Computed properties of Cs2CeCl6 (Fm-3m)

Cs2CeCl6 was derived from Cs2NpBr6 (I4/mmm) by replacing Br by Cl, then replacing Np by Ce.

Our DFT code relaxed the cell in PBEsol, with our DFT code's soft PAW datasets, plane waves to 420 eV, Gaussian smearing of 0.02 eV. A copy was also relaxed with the hybrid HSE06 (VASP) and the machine-learned potential PET-OMat-S+D3(BJ).

Computing times, on virtual CPUs of a shared AMD EPYC server
Method | k-points | One run
PBEsol (our DFT code) | 5×5×5 | 20 s on 1 CPU
r2SCAN (our DFT code) | 5×5×5 | 26 s on 1 CPU
PBEsol0 (VASP) | 2×2×2 | not given
HSE06 (VASP) | 2×2×2 | not given
HSE06 (our DFT code) | 2×2×2 | 79 s on 1 CPU
PET-OMat-S+D3(BJ) | n/a | under 1 s on 1 CPU
One run is the wall time to compute the 9-atom cell from scratch, at fixed geometry with those k-points, plus any analysis of its bands, orbitals and charges, which differs between methods. Semilocal runs correct the energies, forces and stresses of PBEsol0 (VASP), HSE06 (VASP) and HSE06 (our DFT code) for a coarse k-mesh, and a single run's time leaves them out.

The HSE06 k-mesh is coarse, which can put its gap about 0.1 eV off.

The crystal is cubic (Fm-3m). Its primitive cell in POSCAR format:
Cs2CeCl6
1.0
-3.7333 3.7333 5.2796
3.7333 -3.7333 5.2796
3.7333 3.7333 -5.2796
Cl Cs Ce
6 2 1
Direct
0.7535 0.2465 0
0.2465 0.7535 0
0.7535 0.7535 0.5071
0.2465 0.2465 0.4929
0.7535 0.7535 0
0.2465 0.2465 0
0.25 0.75 0.5
0.75 0.25 0.5
0 0 0

Ce has 6 Cl at 2.60 Å.

At 0 K, PBEsol finds no imaginary vibration at the zone centre.

Property | Method and value
Band gap (eV) | PBEsol gives 1.85, HSE06 gives 3.53
Formation energy (eV/atom) | PBEsol gives −2.104, HSE06 gives −2.224, PET-OMat-S+D3(BJ) gives −2.347
Volume per atom (Å³) | PBEsol gives 32.70, HSE06 gives 35.64, PET-OMat-S+D3(BJ) gives 33.61
Bulk modulus (GPa) | PBEsol gives 10, PET-OMat-S+D3(BJ) gives 11
Shear modulus (GPa) | PBEsol gives 5, PET-OMat-S+D3(BJ) gives 4
Debye temperature from elasticity (K) | PBEsol gives 122, PET-OMat-S+D3(BJ) gives 110

In PBEsol the gap is direct; the valence edge is mainly Cl p; the conduction edge is mainly Ce f.